Relaxed structures: YWN3

In YWN3, every Y atom was replaced by Sc, La or Lu. Each began in the structure of YWN3, and the atoms and the lattice relaxed within its symmetry.

YWN3 (P21/m), relaxed in LDA (GPAW):
{"group": "P2_1/m", "cell": {"a": 5.614, "b": 3.575, "c": 7.812, "beta": 108.01}, "sites": [["N", "2e", 0.0701, 0.75, 0.6518], ["N", "2e", 0.3626, 0.25, 0.9105], ["N", "2e", 0.4399, 0.25, 0.3383], ["W", "2e", 0.3827, 0.75, 0.8195], ["Y", "2e", 0.2035, 0.75, 0.4013]]}

ScWN3 (P21/m), relaxed in r2SCAN (VASP):
{"group": "P2_1/m", "cell": {"a": 5.471, "b": 3.329, "c": 7.572, "beta": 99.2}, "sites": [["N", "2e", 0.0398, 0.75, 0.6562], ["N", "2e", 0.3054, 0.25, 0.9449], ["N", "2e", 0.4656, 0.25, 0.3459], ["Sc", "2e", 0.2324, 0.75, 0.4195], ["W", "2e", 0.3246, 0.75, 0.8235]]}

ScWN3 (P21/m), relaxed in PBEsol (VASP):
{"group": "P2_1/m", "cell": {"a": 5.436, "b": 3.324, "c": 7.549, "beta": 100.18}, "sites": [["N", "2e", 0.0428, 0.75, 0.655], ["N", "2e", 0.309, 0.25, 0.9453], ["N", "2e", 0.4598, 0.25, 0.3469], ["Sc", "2e", 0.2303, 0.75, 0.4215], ["W", "2e", 0.3342, 0.75, 0.8243]]}

ScWN3 (P21/m), relaxed in LDA (GPAW):
{"group": "P2_1/m", "cell": {"a": 5.364, "b": 3.279, "c": 7.422, "beta": 99.19}, "sites": [["N", "2e", 0.0395, 0.75, 0.6561], ["N", "2e", 0.3055, 0.25, 0.9479], ["N", "2e", 0.4642, 0.25, 0.347], ["Sc", "2e", 0.2324, 0.75, 0.4209], ["W", "2e", 0.3268, 0.75, 0.8253]]}

LaWN3 (P21/m), relaxed in r2SCAN (VASP):
{"group": "P2_1/m", "cell": {"a": 5.836, "b": 3.931, "c": 7.735, "beta": 108.74}, "sites": [["La", "2e", 0.201, 0.75, 0.3667], ["N", "2e", 0.0984, 0.75, 0.6789], ["N", "2e", 0.4363, 0.25, 0.3518], ["N", "2e", 0.4909, 0.25, 0.8897], ["W", "2e", 0.4124, 0.75, 0.8233]]}

LaWN3 (P21/m), relaxed in LDA (GPAW):
{"group": "P2_1/m", "cell": {"a": 5.706, "b": 3.893, "c": 7.534, "beta": 107.85}, "sites": [["La", "2e", 0.2015, 0.75, 0.3633], ["N", "2e", 0.0961, 0.75, 0.6792], ["N", "2e", 0.438, 0.25, 0.3563], ["N", "2e", 0.4936, 0.25, 0.8867], ["W", "2e", 0.4108, 0.75, 0.823]]}

LuWN3 (P21/m), relaxed in r2SCAN (VASP):
{"group": "P2_1/m", "cell": {"a": 5.653, "b": 3.472, "c": 7.752, "beta": 103.27}, "sites": [["Lu", "2e", 0.2191, 0.75, 0.4099], ["N", "2e", 0.0574, 0.75, 0.658], ["N", "2e", 0.3323, 0.25, 0.9298], ["N", "2e", 0.4551, 0.25, 0.3401], ["W", "2e", 0.3536, 0.75, 0.8229]]}

LuWN3 (P21/m), relaxed in PBEsol (VASP):
{"group": "P2_1/m", "cell": {"a": 5.622, "b": 3.47, "c": 7.75, "beta": 104.08}, "sites": [["Lu", "2e", 0.2176, 0.75, 0.4117], ["N", "2e", 0.0588, 0.75, 0.6565], ["N", "2e", 0.336, 0.25, 0.9281], ["N", "2e", 0.4502, 0.25, 0.3412], ["W", "2e", 0.3607, 0.75, 0.8227]]}

LuWN3 (P21/m), relaxed in LDA (GPAW):
{"group": "P2_1/m", "cell": {"a": 5.559, "b": 3.412, "c": 7.616, "beta": 102.84}, "sites": [["Lu", "2e", 0.2209, 0.75, 0.4117], ["N", "2e", 0.0557, 0.75, 0.6581], ["N", "2e", 0.33, 0.25, 0.932], ["N", "2e", 0.4557, 0.25, 0.3411], ["W", "2e", 0.352, 0.75, 0.8239]]}

ScWN3 (P21/m), held on the lattice of YWN3, relaxed in r2SCAN (VASP):
{"group": "P2_1/m", "cell": {"a": 5.719, "b": 3.631, "c": 7.922, "beta": 107.93}, "sites": [["N", "2e", 0.0689, 0.75, 0.6479], ["N", "2e", 0.3773, 0.25, 0.908], ["N", "2e", 0.4405, 0.25, 0.3463], ["Sc", "2e", 0.2082, 0.75, 0.42], ["W", "2e", 0.3859, 0.75, 0.8153]]}

ScWN3 (P21/m), held on the lattice of YWN3, relaxed in PBEsol (VASP):
{"group": "P2_1/m", "cell": {"a": 5.685, "b": 3.605, "c": 7.889, "beta": 107.76}, "sites": [["N", "2e", 0.0692, 0.75, 0.6472], ["N", "2e", 0.3769, 0.25, 0.9089], ["N", "2e", 0.4386, 0.25, 0.3485], ["Sc", "2e", 0.2108, 0.75, 0.4213], ["W", "2e", 0.3868, 0.75, 0.8149]]}

ScWN3 (P21/m), held on the lattice of YWN3, relaxed in LDA (GPAW):
{"group": "P2_1/m", "cell": {"a": 5.614, "b": 3.575, "c": 7.811, "beta": 108.01}, "sites": [["N", "2e", 0.0688, 0.75, 0.6463], ["N", "2e", 0.3789, 0.25, 0.9073], ["N", "2e", 0.4391, 0.25, 0.3487], ["Sc", "2e", 0.2099, 0.75, 0.4205], ["W", "2e", 0.3873, 0.75, 0.8143]]}
